Relaxed structures: WMo3Se5Te3

Hydrostatic pressure was applied to WMo3Se5Te3. The atoms and the lattice relaxed at each pressure.

WMo3Se5Te3 (P3m1), at 2 GPa, relaxed in rev-vdW-DF2 (VASP):
{"group": "P3m1", "cell": {"a": 3.363, "c": 26.114}, "sites": [["Mo", "1a", 0, 0, 0.874], ["Mo", "1b", "1/3", "2/3", 0.128], ["Mo", "1b", "1/3", "2/3", 0.6208], ["Se", "1a", 0, 0, 0.0649], ["Se", "1a", 0, 0, 0.1913], ["Se", "1a", 0, 0, 0.5582], ["Se", "1b", "1/3", "2/3", 0.3044], ["Se", "1b", "1/3", "2/3", 0.8114], ["Te", "1a", 0, 0, 0.6932], ["Te", "1b", "1/3", "2/3", 0.4401], ["Te", "1b", "1/3", "2/3", 0.9464], ["W", "1a", 0, 0, 0.3674]]}

WMo3Se5Te3 (P3m1), at 4 GPa, relaxed in rev-vdW-DF2 (VASP):
{"group": "P3m1", "cell": {"a": 3.34, "c": 25.694}, "sites": [["Mo", "1a", 0, 0, 0.874], ["Mo", "1b", "1/3", "2/3", 0.128], ["Mo", "1b", "1/3", "2/3", 0.6207], ["Se", "1a", 0, 0, 0.0638], ["Se", "1a", 0, 0, 0.1925], ["Se", "1a", 0, 0, 0.557], ["Se", "1b", "1/3", "2/3", 0.303], ["Se", "1b", "1/3", "2/3", 0.8103], ["Te", "1a", 0, 0, 0.6944], ["Te", "1b", "1/3", "2/3", 0.4413], ["Te", "1b", "1/3", "2/3", 0.9477], ["W", "1a", 0, 0, 0.3672]]}

WMo3Se5Te3 (P3m1), at 8 GPa, relaxed in rev-vdW-DF2 (VASP):
{"group": "P3m1", "cell": {"a": 3.3, "c": 25.144}, "sites": [["Mo", "1a", 0, 0, 0.874], ["Mo", "1b", "1/3", "2/3", 0.128], ["Mo", "1b", "1/3", "2/3", 0.6207], ["Se", "1a", 0, 0, 0.0622], ["Se", "1a", 0, 0, 0.194], ["Se", "1a", 0, 0, 0.5554], ["Se", "1b", "1/3", "2/3", 0.3013], ["Se", "1b", "1/3", "2/3", 0.8087], ["Te", "1a", 0, 0, 0.6961], ["Te", "1b", "1/3", "2/3", 0.443], ["Te", "1b", "1/3", "2/3", 0.9494], ["W", "1a", 0, 0, 0.367]]}
